MoZr5N6 (P-6m2)

MoZr5N6 was derived from HfZr5N6 (P3m1; itself made from ZrN by substitution) by replacing Hf by Mo.

Structure relaxed by r2SCAN in the program VASP. Relaxed separately: PBEsol (VASP) and the machine-learned potential PET-OMAD-S.

Computing times, on virtual CPUs of a shared Intel Xeon server
Method | k-points | One run
r2SCAN (VASP) | 12×12×2 | 4.4 min on 2 CPUs
PBEsol (VASP) | 12×12×2 | 4.2 min on 1 CPU
SCAN (VASP) | 12×12×2 | 16 min on 1 CPU
PET-OMAD-S | n/a | under 1 s on 1 CPU
One run is the wall time to compute the 12-atom cell from scratch, at fixed geometry with those k-points, plus any analysis of its bands, orbitals and charges, which differs between methods.

The density of states is a broadened average over interpolated bands, and can be 20% or more from the value at the Fermi level itself.

The crystal is hexagonal (P-6m2). Its primitive cell in POSCAR format:
MoZr5N6
1.0
1.5662 0 2.7128
-3.1325 0 0
0 -16.5202 0
N Zr Mo
6 5 1
Direct
0.3333 0.6667 0.9992
0.3333 0.6667 0.1675
0.3333 0.6667 0.3343
0.3333 0.6667 0.5061
0.3333 0.6667 0.6606
0.3333 0.6667 0.8323
0 0 0.2512
0.6667 0.3333 0.0833
0.6667 0.3333 0.4163
0 0 0.9155
0.6667 0.3333 0.7504
0 0 0.5833

Method | Formation energy (eV/atom) | Volume per atom (Å³) | Bulk modulus (GPa) | Density of states within 0.4 eV of E_F (states/eV per atom)
r2SCAN | −1.616 | 11.70 | n/a | 0.41
PBEsol | −1.618 | 11.43 | n/a | 0.41
PET-OMAD-S | −1.653 | 11.36 | 245 | n/a

It has no band gap in r2SCAN, and the states at the Fermi level are mainly Zr d and Mo d.

At 0 K, PET-OMAD-S finds no imaginary vibration in a supercell of 48 atoms.